Relaxed structures: Cd4HgS5

In Cd4HgS5, every S atom was replaced by Se or Te. Each began in the structure of Cd4HgS5, and the atoms and the lattice relaxed within its symmetry.

Cd4HgS5 (P3m1), relaxed in PBEsol (VASP):
{"group": "P3m1", "cell": {"a": 4.138, "c": 33.662}, "sites": [["Cd", "1a", 0, 0, 0.1026], ["Cd", "1a", 0, 0, 0.3019], ["Cd", "1a", 0, 0, 0.5012], ["Cd", "1a", 0, 0, 0.7005], ["Cd", "1b", "1/3", "2/3", 0.2022], ["Cd", "1b", "1/3", "2/3", 0.4015], ["Cd", "1b", "1/3", "2/3", 0.6008], ["Cd", "1b", "1/3", "2/3", 0.8002], ["Hg", "1a", 0, 0, 0.9003], ["Hg", "1b", "1/3", "2/3", 0.0018], ["S", "1a", 0, 0, 0.0273], ["S", "1a", 0, 0, 0.2267], ["S", "1a", 0, 0, 0.426], ["S", "1a", 0, 0, 0.6253], ["S", "1a", 0, 0, 0.8245], ["S", "1b", "1/3", "2/3", 0.127], ["S", "1b", "1/3", "2/3", 0.3264], ["S", "1b", "1/3", "2/3", 0.5256], ["S", "1b", "1/3", "2/3", 0.7249], ["S", "1b", "1/3", "2/3", 0.926]]}

Cd4HgSe5 (P3m1), relaxed in PBEsol (VASP):
{"group": "P3m1", "cell": {"a": 4.317, "c": 35.225}, "sites": [["Cd", "1a", 0, 0, 0.1026], ["Cd", "1a", 0, 0, 0.3018], ["Cd", "1a", 0, 0, 0.501], ["Cd", "1a", 0, 0, 0.7003], ["Cd", "1b", "1/3", "2/3", 0.2021], ["Cd", "1b", "1/3", "2/3", 0.4014], ["Cd", "1b", "1/3", "2/3", 0.6007], ["Cd", "1b", "1/3", "2/3", 0.8001], ["Hg", "1a", 0, 0, 0.9003], ["Hg", "1b", "1/3", "2/3", 0.0018], ["Se", "1a", 0, 0, 0.0274], ["Se", "1a", 0, 0, 0.2267], ["Se", "1a", 0, 0, 0.426], ["Se", "1a", 0, 0, 0.6254], ["Se", "1a", 0, 0, 0.8248], ["Se", "1b", "1/3", "2/3", 0.127], ["Se", "1b", "1/3", "2/3", 0.3263], ["Se", "1b", "1/3", "2/3", 0.5257], ["Se", "1b", "1/3", "2/3", 0.7251], ["Se", "1b", "1/3", "2/3", 0.9263]]}

Cd4HgSe5 (P3m1), held on the lattice of Cd4HgS5, relaxed in PBEsol (VASP):
{"group": "P3m1", "cell": {"a": 4.138, "c": 33.662}, "sites": [["Cd", "1a", 0, 0, 0.1029], ["Cd", "1a", 0, 0, 0.302], ["Cd", "1a", 0, 0, 0.5011], ["Cd", "1a", 0, 0, 0.7003], ["Cd", "1b", "1/3", "2/3", 0.2024], ["Cd", "1b", "1/3", "2/3", 0.4016], ["Cd", "1b", "1/3", "2/3", 0.6007], ["Cd", "1b", "1/3", "2/3", 0.7999], ["Hg", "1a", 0, 0, 0.9], ["Hg", "1b", "1/3", "2/3", 0.0017], ["Se", "1a", 0, 0, 0.0277], ["Se", "1a", 0, 0, 0.2269], ["Se", "1a", 0, 0, 0.426], ["Se", "1a", 0, 0, 0.6251], ["Se", "1a", 0, 0, 0.8243], ["Se", "1b", "1/3", "2/3", 0.1273], ["Se", "1b", "1/3", "2/3", 0.3264], ["Se", "1b", "1/3", "2/3", 0.5255], ["Se", "1b", "1/3", "2/3", 0.7247], ["Se", "1b", "1/3", "2/3", 0.9261]]}
